Crystal record: Ag6Sn (R-3m)

The starting structure is a calculated one from the Alexandria database (agm005546962).

Method
Structure relaxed by r2SCAN in the program VASP. Relaxed separately: PBEsol (GPAW) and the machine-learned potential PET-OMat-S.

Computing times, on virtual CPUs of a shared AMD EPYC server
Method | k-points | One run
r2SCAN (VASP) | 9×9×9 | not given
r2SCAN (GPAW) | 9×9×9 | 6.4 min on 8 CPUs
PBEsol (GPAW) | 9×9×9 | 2.1 min on 8 CPUs
MS0 (VASP) | 9×9×9 | not given
LAK (VASP) | 9×9×9 | not given
HSE06 (VASP) | 8×8×8 | not given
PET-OMat-S | n/a | under 1 s on 1 CPU
One run is the wall time to compute the 7-atom cell from scratch, at fixed geometry with those k-points, plus any analysis of its bands, orbitals and charges, which differs between methods. HSE06 (VASP) takes its exact exchange from every second k-point along each axis.

A machine-learned potential finds that this structure, once disturbed, distorts and gains at least 19 meV per atom. The density of states is a broadened average over interpolated bands, and can be 20% or more from the value at the Fermi level itself.

Structure
The crystal is trigonal (R-3m). Its primitive cell in extended XYZ format, in Å:
7
Lattice="2.3374 4.0486 0 -2.3374 4.0486 0 0 -2.699 6.7492" pbc="T T T"
Ag 0 0 2.921
Ag 0 5.398 3.828
Ag 0 0 5.759
Ag 0 5.398 0.99
Ag 0 2.699 1.977
Ag 0 2.699 4.772
Sn 0 0 0

Properties
Formation energy (eV/atom): r2SCAN gives 0.036, PBEsol gives −0.001, PET-OMat-S gives 0.003
Volume per atom (Å³): r2SCAN gives 18.25, PBEsol gives 17.57, PET-OMat-S gives 18.81
Density of states at E_F (states/eV per atom): r2SCAN gives 0.26, PBEsol gives 0.26

It has no band gap in r2SCAN, and the states at the Fermi level are mainly Ag d and Ag p. It has none in HSE06 either.

Experiment
A sample of this composition has been made, with a cell that fits P63/mmc (Mahayri et al., 2022).

Stability
At 0 K, PET-OMat-S finds almost no stiffness against one strain. In r2SCAN it is unstable against its elements.